Crystal record: Ba2SiMnS6 (P-3m1)

This crystal was derived from Ba2TiVS6 (P-3m1; itself made from BaTiS3 by substitution) by replacing Ti by Si, then replacing V by Mn.

PBEsol: plane-wave DFT (GPAW), gave the structure
MACE-MPA-0: machine-learned potential, relaxed for itself

Computing times, on virtual CPUs of a shared server
Method | k-points | One run
PBEsol (GPAW) | 6×6×6 | 2.7 min on 4 CPUs
MACE-MPA-0 | n/a | under 1 s on 1 CPU
One run is the wall time to compute the 10-atom cell from scratch, at fixed geometry with those k-points, plus any analysis of its bands, orbitals and charges, which differs between methods.

The formation energy's elemental references include antiferromagnetic fcc Mn and the S8 molecule. The spins were started parallel, and another order may lie lower.

The crystal is trigonal (P-3m1). Its primitive cell in POSCAR format:
Ba2SiMnS6
1.0
-3.3018 5.7188 0
-3.3018 -5.7188 0
0 0 5.6663
S Si Mn Ba
6 1 1 2
Direct
0.8399 0.1601 0.7449
0.6798 0.8399 0.2551
0.1601 0.3202 0.2551
0.8399 0.6798 0.7449
0.1601 0.8399 0.2551
0.3202 0.1601 0.7449
0 0 0.5
0 0 0
0.3333 0.6667 0.7572
0.6667 0.3333 0.2428

Mn has 6 S at 2.33 and 2 Si at 2.83 Å.

At 0 K, MACE-MPA-0 finds almost no stiffness against one strain.

Property | Method and value
Formation energy (eV/atom) | PBEsol gives −1.245, MACE-MPA-0 gives −1.170
Spin moment per atom (μB) | PBEsol gives 0.30
Volume per atom (Å³) | PBEsol gives 21.40, MACE-MPA-0 gives 22.60

It has no band gap in PBEsol.